Relaxed structures: Cd2Zn3S3Se2

One point defect at a time was put into Cd2Zn3S3Se2: Se vacancy (next to 4 Zn); Cd vacancy (next to 4 S); S interstitial. The perfect cell has 30 atoms. Its lattice was held, and the atoms relaxed.

Cd2Zn3S3Se2 (Imm2), relaxed in PBEsol:
{"group": "Imm2", "cell": {"a": 3.969, "b": 3.988, "c": 28.481}, "sites": [["Cd", "2b", 0, 0.5, 0.8046], ["Cd", "2b", 0, 0.5, 0.9997], ["S", "2a", 0, 0, 0.0535], ["S", "2a", 0, 0, 0.4458], ["S", "2a", 0, 0, 0.8582], ["Se", "2a", 0, 0, 0.2454], ["Se", "2a", 0, 0, 0.6468], ["Zn", "2b", 0, 0.5, 0.1964], ["Zn", "2b", 0, 0.5, 0.4022], ["Zn", "2b", 0, 0.5, 0.5975]]}

A neutral Se vacancy (next to 4 Zn) in Cd2Zn3S3Se2 (Imm2), 30-atom cell, relaxed in PBEsol:
29
Lattice="3.9882 3.9695 0 3.9882 -7.939 0 -1.9941 -1.9847 -14.2405" pbc="T T T"
Cd 2.137 -6.034 -14.172
Cd -1.952 -1.994 -14.123
S 4.025 -2.017 -12.72
S 0.086 -1.904 -12.583
S 4.077 -6.081 -12.517
Zn 0.473 -3.982 -11.733
Zn 4.046 -4.007 -11.397
Zn 0.369 -0.017 -10.905
Se 2.027 -8.055 -9.984
Se 2.037 -3.829 -9.971
Zn 1.721 -1.343 -8.975
Zn 1.802 1.636 -8.794
Zn 1.852 -5.967 -8.643
Se -0.129 -2.033 -7.417
Se 3.732 -1.906 -7.431
Se 3.878 -5.995 -7.278
Cd 3.926 -3.902 -5.699
Cd 4.003 -0.009 -5.651
Cd -0.086 -0.091 -5.629
S 1.976 -3.978 -4.064
S 5.9 -3.973 -4.082
S 1.968 -0.024 -4.103
Zn 5.952 -5.977 -2.823
Zn 2 -1.988 -2.792
Zn 5.974 -1.998 -2.787
S 3.988 -6.003 -1.51
S 3.996 -2.027 -1.487
S 3.977 2.021 -1.54
Cd 3.989 0.028 -0.024

A neutral Cd vacancy (next to 4 S) in Cd2Zn3S3Se2 (Imm2), 30-atom cell, spin-polarized, relaxed in PBEsol:
29
Lattice="3.9882 3.9695 0 3.9882 -7.939 0 -1.9941 -1.9847 -14.2405" pbc="T T T"
S 4.078 -5.963 -12.76
S -0.09 -1.976 -12.76
S 3.988 -1.985 -12.744
Zn 3.993 -4.014 -11.56
Zn -0.005 -3.925 -11.56
Zn 0 0 -11.582
Se 1.993 -7.933 -10.083
Se 1.994 -3.969 -10.09
Se 1.995 -0.006 -10.083
Zn 1.994 -5.955 -8.672
Zn 1.995 -1.984 -8.672
Zn 1.994 1.985 -8.676
Se 3.986 -5.954 -7.256
Se 0.002 -1.985 -7.256
Se 3.988 -1.985 -7.258
Cd 3.982 -3.968 -5.53
Cd 0 0 -5.521
Cd 3.994 -0.001 -5.53
S 1.994 -3.969 -4.005
S 5.972 -3.969 -4.022
S 2.005 0 -4.022
Zn 1.95 -1.975 -2.701
Zn 6.026 -1.994 -2.701
Zn 1.994 1.985 -2.681
S 3.997 -6.064 -1.491
S 3.988 -1.985 -1.503
S 3.979 2.095 -1.491
Cd 4.068 -4.058 -0.015
Cd 3.909 0.089 -0.015

A neutral Cd vacancy (next to 4 S) in Cd2Zn3S3Se2 (Imm2), 30-atom cell, spin-polarized, relaxed in r2SCAN:
29
Lattice="4.0151 3.9963 0 4.0151 -7.9926 0 -2.0075 -1.9981 -14.3579" pbc="T T T"
S 4.079 -6.001 -12.828
S -0.064 -1.992 -12.828
S 4.015 -1.998 -12.842
Zn -0.009 -3.966 -11.633
Zn 4.024 -4.027 -11.633
Zn 0 0 -11.648
Se 2.006 -7.986 -10.156
Se 2.008 -3.996 -10.165
Se 2.01 -0.007 -10.156
Zn 2.007 -5.996 -8.742
Zn 2.008 -1.997 -8.742
Zn 2.008 1.998 -8.745
Se 4.013 -5.994 -7.324
Se 0.002 -1.998 -7.324
Se 4.015 -1.998 -7.326
Cd 4.006 -3.995 -5.587
Cd 0 0 -5.577
Cd 4.024 -0.001 -5.587
S 6.01 -3.996 -4.064
S 2.02 -0.001 -4.064
S 2.008 -3.996 -4.042
Zn 1.974 -1.985 -2.738
Zn 6.056 -2.012 -2.738
Zn 2.008 1.998 -2.724
S 4.023 -6.084 -1.532
S 4.015 -1.998 -1.521
S 4.008 2.087 -1.532
Cd 4.094 -4.084 -0.014
Cd 3.936 0.088 -0.014

A neutral S interstitial in Cd2Zn3S3Se2 (Imm2), 30-atom cell, relaxed in PBEsol:
31
Lattice="3.9882 3.9695 0 3.9882 -7.939 0 -1.9941 -1.9847 -14.2405" pbc="T T T"
S 4.036 -5.96 -12.744
S 0.048 -1.957 -12.74
S 4.043 -1.98 -12.73
Zn 4.019 -3.985 -11.545
Zn 0.017 -3.945 -11.543
Zn 0.049 0.018 -11.508
Se 2.015 -3.941 -10.165
Se 2.018 -7.968 -10.149
Se 2.043 0.029 -10.107
Zn 1.816 -5.95 -8.887
Zn 2.038 -1.977 -8.755
Zn 2.198 2.004 -8.721
Se 0.193 -1.964 -7.257
Se 3.904 -1.992 -7.261
Se 2.855 -5.966 -6.783
S 5.159 -5.928 -6.723
Cd 4.091 0.01 -5.56
Cd 4.133 -3.834 -5.442
Cd 0.109 -0.124 -5.438
S 2.066 -3.927 -3.965
S 2.136 -0.022 -3.95
S 6.096 -3.962 -3.879
Zn 2.083 -1.98 -2.708
Zn 6.079 -1.943 -2.733
Zn 2.075 1.967 -2.723
S 4.072 -5.943 -1.502
S 4.082 -1.975 -1.499
S 4.072 1.992 -1.496
Cd 4.039 -3.96 -0.01
Cd 0.047 0.012 -0.012
Cd 4.043 0.007 -0.003

A neutral S interstitial in Cd2Zn3S3Se2 (Imm2), 30-atom cell, relaxed in r2SCAN:
31
Lattice="4.0151 3.9963 0 4.0151 -7.9926 0 -2.0075 -1.9981 -14.3579" pbc="T T T"
Cd 2.062 -1.991 -14.355
S 4.063 -5.999 -12.841
S 0.049 -1.969 -12.834
S 4.069 -1.995 -12.825
Zn 0.024 -3.973 -11.631
Zn 4.05 -4.015 -11.628
Zn 0.053 0.022 -11.595
Se 2.037 -8.018 -10.228
Se 2.032 -3.973 -10.244
Se 2.062 0.03 -10.192
Zn 1.826 -5.992 -8.955
Zn 2.063 -1.989 -8.834
Zn 2.239 2.017 -8.801
Se 0.215 -1.971 -7.329
Se 3.931 -2.012 -7.333
Se 2.917 -6.01 -6.864
S 5.196 -5.964 -6.809
Cd 4.107 0.011 -5.624
Cd 4.147 -3.856 -5.481
Cd 0.094 -0.132 -5.478
S 2.064 -3.952 -3.993
S 2.142 -0.022 -3.984
S 6.123 -3.99 -3.903
Zn 6.111 -1.955 -2.752
Zn 2.089 -1.992 -2.731
Zn 2.082 1.977 -2.743
S 4.092 -5.984 -1.515
S 4.1 -1.988 -1.511
S 4.093 2.005 -1.508
Cd 4.064 -3.987 -0.007
Cd 0.048 0.012 -0.008
